Relaxed structures: Sc2O2S

A uniaxial stress strained Sc2O2S along [0001]. Positive strain is tensile. Indices refer to the conventional cell of the ordered crystal (P-3m1). The atoms and the rest of the lattice relaxed, so that the only stress is the imposed one.

Sc2O2S (P-3m1), relaxed in PBEsol (VASP):
{"group": "P-3m1", "cell": {"a": 3.512, "c": 6.217}, "sites": [["O", "2d", "1/3", "2/3", 0.6301], ["S", "1a", 0, 0, 0], ["Sc", "2d", "1/3", "2/3", 0.2856]]}

Sc2O2S (P-3m1), relaxed in N12 (VASP):
{"group": "P-3m1", "cell": {"a": 3.49, "c": 6.192}, "sites": [["O", "2d", "1/3", "2/3", 0.6302], ["S", "1a", 0, 0, 0], ["Sc", "2d", "1/3", "2/3", 0.2858]]}

Sc2O2S (P-3m1), relaxed in LAK (VASP):
{"group": "P-3m1", "cell": {"a": 3.567, "c": 6.312}, "sites": [["O", "2d", "1/3", "2/3", 0.6294], ["S", "1a", 0, 0, 0], ["Sc", "2d", "1/3", "2/3", 0.2856]]}

Sc2O2S (P-3m1), -1.5% uniaxial strain along [0001], relaxed in r2SCAN (VASP):
{"group": "P-3m1", "cell": {"a": 3.556, "c": 6.174}, "sites": [["O", "2d", "1/3", "2/3", 0.6301], ["S", "1a", 0, 0, 0], ["Sc", "2d", "1/3", "2/3", 0.2858]]}

Sc2O2S (P-3m1), -1.5% uniaxial strain along [0001], relaxed in PBEsol (VASP):
{"group": "P-3m1", "cell": {"a": 3.527, "c": 6.124}, "sites": [["O", "2d", "1/3", "2/3", 0.6308], ["S", "1a", 0, 0, 0], ["Sc", "2d", "1/3", "2/3", 0.2854]]}

Sc2O2S (P-3m1), -1.5% uniaxial strain along [0001], relaxed in N12 (VASP):
{"group": "P-3m1", "cell": {"a": 3.505, "c": 6.099}, "sites": [["O", "2d", "1/3", "2/3", 0.6307], ["S", "1a", 0, 0, 0], ["Sc", "2d", "1/3", "2/3", 0.2857]]}

Sc2O2S (P-3m1), -1.5% uniaxial strain along [0001], relaxed in LAK (VASP):
{"group": "P-3m1", "cell": {"a": 3.585, "c": 6.218}, "sites": [["O", "2d", "1/3", "2/3", 0.63], ["S", "1a", 0, 0, 0], ["Sc", "2d", "1/3", "2/3", 0.2856]]}

Sc2O2S (P-3m1), -3% uniaxial strain along [0001], relaxed in r2SCAN (VASP):
{"group": "P-3m1", "cell": {"a": 3.572, "c": 6.08}, "sites": [["O", "2d", "1/3", "2/3", 0.6309], ["S", "1a", 0, 0, 0], ["Sc", "2d", "1/3", "2/3", 0.2855]]}

Sc2O2S (P-3m1), -3% uniaxial strain along [0001], relaxed in PBEsol (VASP):
{"group": "P-3m1", "cell": {"a": 3.543, "c": 6.031}, "sites": [["O", "2d", "1/3", "2/3", 0.6316], ["S", "1a", 0, 0, 0], ["Sc", "2d", "1/3", "2/3", 0.2851]]}

Sc2O2S (P-3m1), -3% uniaxial strain along [0001], relaxed in N12 (VASP):
{"group": "P-3m1", "cell": {"a": 3.521, "c": 6.006}, "sites": [["O", "2d", "1/3", "2/3", 0.6314], ["S", "1a", 0, 0, 0], ["Sc", "2d", "1/3", "2/3", 0.2854]]}

Sc2O2S (P-3m1), -3% uniaxial strain along [0001], relaxed in LAK (VASP):
{"group": "P-3m1", "cell": {"a": 3.6, "c": 6.123}, "sites": [["O", "2d", "1/3", "2/3", 0.6309], ["S", "1a", 0, 0, 0], ["Sc", "2d", "1/3", "2/3", 0.2851]]}

Sc2O2S (P-3m1), -4.5% uniaxial strain along [0001], relaxed in r2SCAN (VASP):
{"group": "P-3m1", "cell": {"a": 3.589, "c": 5.986}, "sites": [["O", "2d", "1/3", "2/3", 0.6318], ["S", "1a", 0, 0, 0], ["Sc", "2d", "1/3", "2/3", 0.285]]}

Sc2O2S (P-3m1), -4.5% uniaxial strain along [0001], relaxed in PBEsol (VASP):
{"group": "P-3m1", "cell": {"a": 3.56, "c": 5.938}, "sites": [["O", "2d", "1/3", "2/3", 0.6327], ["S", "1a", 0, 0, 0], ["Sc", "2d", "1/3", "2/3", 0.2846]]}

Sc2O2S (P-3m1), -4.5% uniaxial strain along [0001], relaxed in N12 (VASP):
{"group": "P-3m1", "cell": {"a": 3.538, "c": 5.914}, "sites": [["O", "2d", "1/3", "2/3", 0.6324], ["S", "1a", 0, 0, 0], ["Sc", "2d", "1/3", "2/3", 0.2849]]}

Sc2O2S (P-3m1), -4.5% uniaxial strain along [0001], relaxed in LAK (VASP):
{"group": "P-3m1", "cell": {"a": 3.617, "c": 6.028}, "sites": [["O", "2d", "1/3", "2/3", 0.6319], ["S", "1a", 0, 0, 0], ["Sc", "2d", "1/3", "2/3", 0.2843]]}

Sc2O2S (P-3m1), -4.5% uniaxial strain along [0001], other dimensions held, relaxed in r2SCAN (VASP):
{"group": "P-3m1", "cell": {"a": 3.541, "c": 5.986}, "sites": [["O", "2d", "1/3", "2/3", 0.632], ["S", "1a", 0, 0, 0], ["Sc", "2d", "1/3", "2/3", 0.2839]]}

Sc2O2S (P-3m1), -4.5% uniaxial strain along [0001], other dimensions held, relaxed in PBEsol (VASP):
{"group": "P-3m1", "cell": {"a": 3.512, "c": 5.938}, "sites": [["O", "2d", "1/3", "2/3", 0.6327], ["S", "1a", 0, 0, 0], ["Sc", "2d", "1/3", "2/3", 0.2835]]}

Sc2O2S (P-3m1), -4.5% uniaxial strain along [0001], other dimensions held, relaxed in N12 (VASP):
{"group": "P-3m1", "cell": {"a": 3.49, "c": 5.914}, "sites": [["O", "2d", "1/3", "2/3", 0.6326], ["S", "1a", 0, 0, 0], ["Sc", "2d", "1/3", "2/3", 0.2836]]}

Sc2O2S (P-3m1), -4.5% uniaxial strain along [0001], other dimensions held, relaxed in LAK (VASP):
{"group": "P-3m1", "cell": {"a": 3.567, "c": 6.028}, "sites": [["O", "2d", "1/3", "2/3", 0.6319], ["S", "1a", 0, 0, 0], ["Sc", "2d", "1/3", "2/3", 0.2833]]}
